Relaxed structures: CoAgCu2

The amount of Li in CoAgCu2 was varied, by putting it in place of one Ag atom in cells of 32 and 16 atoms. In each cell the atoms and the lattice relaxed.

CoAgCu2 (Pmm2), spin-polarized, relaxed in PBEsol (VASP):
{"group": "Pmm2", "cell": {"a": 2.562, "b": 4.239, "c": 4.634}, "sites": [["Ag", "1a", 0, 0, 0.8251], ["Co", "1c", 0.5, 0, 0.3281], ["Cu", "1b", 0, 0.5, 0.489], ["Cu", "1d", 0.5, 0.5, 0.0244]]}

Li substituting for Ag in CoAgCu2 (Pmm2), 12.5% Li, spin-polarized, relaxed in PBEsol (VASP):
{"group": "Imm2", "cell": {"a": 8.462, "b": 10.136, "c": 9.264}, "sites": [["Ag", "2a", 0, 0, 0.9118], ["Ag", "2b", 0, 0.5, 0.4119], ["Ag", "2b", 0, 0.5, 0.9114], ["Ag", "4d", 0, 0.2403, 0.4112], ["Ag", "4d", 0, 0.2499, 0.9124], ["Co", "4d", 0, 0.1206, 0.1643], ["Co", "4d", 0, 0.1219, 0.6622], ["Co", "4d", 0, 0.3739, 0.6625], ["Co", "4d", 0, 0.3743, 0.1643], ["Cu", "4c", 0.2466, 0, 0.2482], ["Cu", "4c", 0.2499, 0.5, 0.2447], ["Cu", "8e", 0.248, 0.1235, 0.5118], ["Cu", "8e", 0.2485, 0.3744, 0.5123], ["Cu", "8e", 0.2494, 0.2494, 0.2455], ["Li", "2a", 0, 0, 0.4133]]}

Li substituting for Ag in CoAgCu2 (Pmm2), 25% Li, spin-polarized, relaxed in PBEsol (VASP):
{"group": "Fmm2", "cell": {"a": 8.449, "b": 9.981, "c": 9.273}, "sites": [["Ag", "4a", 0, 0, 0.9105], ["Ag", "8c", 0, 0.2394, 0.4107], ["Co", "8c", 0, 0.122, 0.6627], ["Co", "8c", 0, 0.1221, 0.162], ["Cu", "8b", 0.25, 0.25, 0.2464], ["Cu", "8d", 0.2455, 0, 0.2488], ["Cu", "16e", 0.2493, 0.1241, 0.5123], ["Li", "4a", 0, 0, 0.4126]]}
